PdZrP2 (P4/nmm)

PdZrP2 was built from NiZrP2 (P4/nmm) by replacing Ni by Pd.

Method
PBE: plane-wave DFT (VASP), gave the structure
SevenNet-0: machine-learned potential, relaxed for itself

Computing times, on virtual CPUs of a shared server
Method | k-points | One run
PBE (VASP) | 10×10×4 | not given
TPSS (Quantum ESPRESSO) | 10×10×4 | 11 min on 8 CPUs
SevenNet-0 | n/a | under 1 s on 1 CPU
One run is the wall time to compute the 8-atom cell from scratch, at fixed geometry with those k-points, plus any analysis of its bands, orbitals and charges, which differs between methods.

A machine-learned potential finds that this structure, once disturbed, distorts and gains at least 20 meV per atom. The density of states is a broadened average over interpolated bands, and can be 20% or more from the value at the Fermi level itself. The formation energy's elemental references include orthorhombic P.

Structure
The crystal is tetragonal, P4/nmm (No. 129, origin choice 1), with a = 3.739 Å, c = 9.206 Å. Its sites are P 2a (0, 0, 0), 2c (0, 1/2, 0.318); Pd 2b (0, 0, 1/2); Zr 2c (1/2, 0, 0.220).

Properties
Property | Method and value
Formation energy (eV/atom) | PBE gives −0.841, SevenNet-0 gives −0.858
Volume per atom (Å³) | PBE gives 16.09, SevenNet-0 gives 16.38
Density of states at E_F (states/eV per atom) | PBE gives 0.53

It has no band gap in PBE.

Stability
At 0 K, SevenNet-0 finds it unstable, with imaginary vibration at the zone centre (down to 53i cm⁻¹).